Crystal record: CaBeS4 (P21/c)

This crystal was derived from MgBeTe4 (P21/c; itself made from MgO2 by substitution) by replacing Te by S, then replacing Mg by Ca.

Structure relaxed by PBE in the program Quantum ESPRESSO. Also run on that structure: the hybrid HSE06@PBE (GPAW). Relaxed separately: the machine-learned potential PET-MAD-S 1.6.

Computing times, on virtual CPUs of a shared server
Method | k-points | One run
PBE (Quantum ESPRESSO) | 4×4×4 | 2.6 min on 2 CPUs
HSE06@PBE (GPAW) | 2×2×2 | not given
PET-MAD-S 1.6 | n/a | under 1 s on 1 CPU
One run is the wall time to compute the 12-atom cell from scratch, at fixed geometry with those k-points, plus any analysis of its bands, orbitals and charges, which differs between methods.

A machine-learned potential finds that this structure, once disturbed, distorts and gains at least 100 meV per atom. The formation energy's elemental references include the S8 molecule.

The crystal is monoclinic (P21/c). Its primitive cell in extended XYZ format, in Å:
12
Lattice="6.1163 0 -0.1392 0 6.0168 0 -0.1408 0 6.1114" pbc="T T T"
Be -0.07 3.008 3.056
Be 0 0 0
Ca 3.058 3.008 -0.07
Ca 2.988 0 2.986
S 2.064 0.398 5.52
S 0.328 5.299 2.373
S 5.718 2.291 0.543
S 3.841 3.406 3.508
S 2.134 2.61 2.464
S 0.257 3.726 5.429
S 5.648 0.718 3.599
S 3.912 5.619 0.452

Ca has 6 S at 2.73 to 2.82 Å; Be has 6 S at 2.32 to 2.50 Å.

Property | PBE | HSE06@PBE | PET-MAD-S 1.6
Band gap (eV) | 1.89 | 2.85 | n/a
Formation energy (eV/atom) | −0.786 | n/a | −0.959
Volume per atom (Å³) | 18.73 | n/a | 18.67
Bulk modulus (GPa) | n/a | n/a | 66

In PBE the gap is indirect; the valence edge is mainly S p.

At 0 K, PET-MAD-S 1.6 finds it unstable, with imaginary vibration at the zone centre (down to 252i cm⁻¹).